Computed properties of SrZnOTe (P63mc)

The starting structure is a calculated one, made by putting other elements into a structure from the Materials Project or the Crystallography Open Database and relaxing it with the learned potential PET-OMat.

How was it computed?
PBEsol: plane-wave DFT (VASP), gave the structure
G0W0@PBEsol: many-body GW (VASP), at the PBEsol geometry
MACE-MPA-0: machine-learned potential, relaxed for itself

Computing times, on virtual CPUs of a shared Intel Xeon server
Method | k-points | One run
PBEsol (VASP) | 7×7×2 | 84 s on 1 CPU
r2SCAN (VASP) | 7×7×2 | 3.2 min on 2 CPUs
DD-r2SCANH (VASP) | 4×4×1 | 2.3 min on 4 CPUs
HSE06 (VASP) | 5×5×2 | 6.6 min on 16 CPUs
G0W0@PBEsol (VASP) | 4×4×1 | 24 min on 16 CPUs
evGW0@PBEsol (VASP) | 4×4×1 | 15 min on 16 CPUs
MACE-MPA-0 | n/a | under 1 s on 1 CPU
One run is the wall time to compute the 8-atom cell from scratch, at fixed geometry with those k-points, plus any analysis of its bands, orbitals and charges, which differs between methods. One run of DD-r2SCANH (VASP) leaves out the run for its permittivity. Semilocal runs correct the energies, forces and stresses of HSE06 (VASP) for a coarse k-mesh, and a single run's time leaves them out.

The G0W0@PBEsol gap is rough, as its basis and k-mesh aren't fully converged. Spin-orbit coupling is left out of the properties listed below, though the crystal holds Te.

What does the calculation predict?
Property | Method and value
Band gap (eV) | PBEsol gives 1.89, G0W0@PBEsol gives 3.03
Formation energy (eV/atom) | PBEsol gives −1.655, MACE-MPA-0 gives −1.715
Volume per atom (Å³) | PBEsol gives 22.93, MACE-MPA-0 gives 24.01
Mean static permittivity | PBEsol gives 11.8
Bulk modulus (GPa) | PBEsol gives 51, MACE-MPA-0 gives 42

In PBEsol the gap is direct; the valence edge is mainly Te p; the conduction edge is mainly Te s and Zn s. The self-consistent evGW0@PBEsol in the program VASP gives a band gap of 3.24 eV.

What is known of its stability?
At 0 K, PBEsol finds no imaginary vibration at the zone centre.

Where are the atoms?
data_SrZnOTe
_symmetry_space_group_name_H-M 'P63mc'
_symmetry_Int_Tables_number 186
_cell_length_a 4.153
_cell_length_b 4.153
_cell_length_c 12.281
_cell_angle_alpha 90
_cell_angle_beta 90
_cell_angle_gamma 120
loop_
_atom_site_label
_atom_site_fract_x
_atom_site_fract_y
_atom_site_fract_z
O1 0 0 0.0446
Zn1 0 0 0.1993
Sr1 0.6667 0.3333 0.4999
Te1 0.3333 0.6667 0.2886